Relaxed structures: In6Se5S

Biaxial strain was applied to a sheet of In6Se5S in its plane. Positive strain is tensile. Only the atoms relaxed in the strained cells.

A sheet of In6Se5S, -2.4% biaxial strain in its plane, relaxed in PBEsol (VASP):
12
Lattice="3.3559 -5.8138 0 3.357 5.8131 0 0 0 18.3929" pbc="T T F"
Se 3.35 -1.95 6.481
Se 3.35 1.926 6.481
Se 3.35 5.801 6.473
In 4.472 -0.012 7.831
In 1.111 1.924 7.831
In 4.468 3.866 7.831
In 4.493 -0.013 10.599
In 1.098 1.902 10.599
In 4.456 3.884 10.599
S 3.349 5.8 11.783
Se 3.349 -1.951 11.945
Se 3.349 1.925 11.945

A sheet of In6Se5S, -1.2% biaxial strain in its plane, relaxed in PBEsol (VASP):
12
Lattice="3.3972 -5.8853 0 3.3982 5.8845 0 0 0 18.3929" pbc="T T F"
Se 3.391 -1.974 6.507
Se 3.391 1.949 6.507
Se 3.391 5.872 6.494
In 4.528 -0.012 7.83
In 1.124 1.946 7.829
In 4.522 3.915 7.83
In 4.552 -0.014 10.601
In 1.11 1.923 10.6
In 4.508 3.935 10.601
S 3.391 5.872 11.762
Se 3.39 -1.976 11.918
Se 3.39 1.948 11.918

A sheet of In6Se5S, +1.2% biaxial strain in its plane, relaxed in PBEsol (VASP):
12
Lattice="3.4796 -6.0283 0 3.4808 6.0276 0 0 0 18.3929" pbc="T T F"
Se 3.473 6.015 6.539
Se 3.473 -2.022 6.561
Se 3.473 1.996 6.561
In 4.641 -0.013 7.827
In 1.149 1.989 7.827
In 4.629 4.013 7.827
In 4.67 -0.013 10.604
In 1.134 1.964 10.604
In 4.615 4.038 10.604
S 3.473 6.015 11.718
Se 3.473 -2.022 11.864
Se 3.473 1.996 11.864

A sheet of In6Se5S, +2.4% biaxial strain in its plane, relaxed in PBEsol (VASP):
12
Lattice="3.521 -6.0998 0 3.5221 6.0989 0 0 0 18.3929" pbc="T T F"
Se 3.514 -2.047 6.587
Se 3.514 2.02 6.587
Se 3.514 6.086 6.562
In 4.696 -0.014 7.826
In 1.162 2.012 7.826
In 4.684 4.06 7.826
In 4.728 -0.013 10.605
In 1.147 1.986 10.606
In 4.669 4.087 10.605
S 3.515 6.086 11.694
Se 3.514 -2.046 11.838
Se 3.514 2.02 11.838
